Computed properties of NiZnC4N4 (P42/mcm)

The starting structure is a calculated one from the Open Quantum Materials Database.

VASP relaxed the cell in HSE06, with PBE PAW potentials (C, N, Ni, Zn), a 520 eV cutoff, Gaussian smearing of 0.02 eV, 25% exact exchange screened at 0.2 1/Å, and energies, forces and stresses corrected to twice the k-points along each axis by r2SCAN's change. A copy was also relaxed with r2SCAN (VASP).

Computing times, on virtual CPUs of a shared Intel Xeon server
Method | k-points | One run
HSE06 (VASP) | 3×3×1 | not given
r2SCAN (VASP) | 4×4×2 | not given
rSCAN (VASP) | 4×4×2 | not given
mBEEF (VASP) | 4×4×2 | not given
ωB97X (VASP) | 2×2×1 | not given
PBEsol+DMFT (w2dynamics) | 6×6×4 | 14 min on 8 CPUs
One run is the wall time to compute the 20-atom cell from scratch, at fixed geometry with those k-points, plus any analysis of its bands, orbitals and charges, which differs between methods. Semilocal runs correct the energies, forces and stresses of HSE06 (VASP) for a coarse k-mesh, and a single run's time leaves them out. DMFT's k-points and times are for primitive cells, which can have fewer atoms, and one run covers its bands and all the iterations of its loop.

A machine-learned potential finds that this structure, once disturbed, distorts and gains at least 16 meV per atom. The properties listed below are for a state with no moment on Ni. The formation energy's elemental references include diamond-cubic C. The HSE06 k-mesh is coarse, which can put its gap about 0.1 eV off.

data_NiZnC4N4
_symmetry_space_group_name_H-M 'P42/mcm'
_symmetry_Int_Tables_number 132
_cell_length_a 5.322
_cell_length_b 5.322
_cell_length_c 12.937
_cell_angle_alpha 90
_cell_angle_beta 90
_cell_angle_gamma 90
loop_
_atom_site_label
_atom_site_fract_x
_atom_site_fract_y
_atom_site_fract_z
C1 0.3241 0.3241 0.0995
N1 0.2101 0.2101 0.1594
Ni1 0.5 0.5 0
Zn1 0 0 0.25

Property | HSE06 | r2SCAN
Band gap (eV) | 5.32 | 3.45
Formation energy (eV/atom) | 0.115 | 0.111
Volume per atom (Å³) | 18.32 | 17.79
Harmonic-mean electron mass (m_e) | n/a | 1.797

In HSE06 the gap is indirect. ωB97X typically makes a semiconductor's gap 4.2 eV too wide. The hybrid ωB97X in the program VASP disagrees on the band gap, giving 10.44 eV. PBEsol in the program Quantum ESPRESSO disagrees on the formation energy, giving 0.238 eV/atom. Dynamical mean-field theory (PBEsol+DMFT in w2dynamics; U = 8.9 eV and J = 0.93 eV on Ni d; a static U of 6 eV on N p) describes the paramagnet at 600 K. Such results depend on U and J, and a gap is typically 0.6 eV off. The paramagnet is an insulator, whose states are 72% Ni d just below the gap and 30% just above. It has a gap of about 4.0 eV and no large unscreened d moment.

The measured lattice constant a is 5.2629 Å at 300 K (quoted by d'Ambrumenil et al., 2019), while HSE06 gives 5.322 Å. The measured lattice constant c is 12.987 Å at 300 K (quoted by d'Ambrumenil et al., 2019), while HSE06 gives 12.937 Å. The measured volume per atom is 17.99 Å³ at 300 K (quoted by d'Ambrumenil et al., 2019), while HSE06 gives 18.32 Å³.

At 0 K, the machine-learned potential PET-OMat-S finds it unstable against strain. In HSE06 it is unstable against its elements.